Crystal record: NbRu2Ir (P4/mmm)

The starting structure is that of NbRu3 (Pm-3m), with 1/3 of the Ru replaced by Ir in one ordered arrangement.

The geometry is from PBEsol (GPAW, 550 eV cutoff) under symmetry constraints. Values from the machine-learned potential MACE-MPA-0 and PBE (VASP) follow a separate relaxation.

Computing times, on virtual CPUs of a shared server
Method | k-points | One run
PBEsol (GPAW) | 10×10×10 | 1.7 min on 2 CPUs
PBE (VASP) | 10×10×10 | not given
r2SCAN (VASP) | 10×10×10 | not given
MACE-MPA-0 | n/a | under 1 s on 1 CPU
One run is the wall time to compute the 4-atom cell from scratch, at fixed geometry with those k-points, plus any analysis of its bands, orbitals and charges, which differs between methods.

The density of states is a broadened average over interpolated bands, and can be 20% or more from the value at the Fermi level itself. The Fermi velocity is from interpolated bands, which at times puts it 10 to 20% too low.

The crystal is tetragonal, P4/mmm (No. 123), with a = 3.861 Å, c = 3.851 Å. Its sites are Nb 1a (0, 0, 0); Ru 2e (0, 1/2, 1/2); Ir 1c (1/2, 1/2, 0).

Property | PBEsol | MACE-MPA-0 | PBE
Formation energy (eV/atom) | −0.331 | −0.318 | −0.304
Volume per atom (Å³) | 14.35 | 15.13 | 14.89
Bulk modulus (GPa) | n/a | 295 | n/a
Density of states at E_F (states/eV per atom) | 0.93 | n/a | 0.98
Mean Fermi velocity (10⁵ m/s) | 4.9 | n/a | 4.6

It has no band gap in PBEsol.

At 0 K, MACE-MPA-0 finds no imaginary vibration in a supercell of 32 atoms.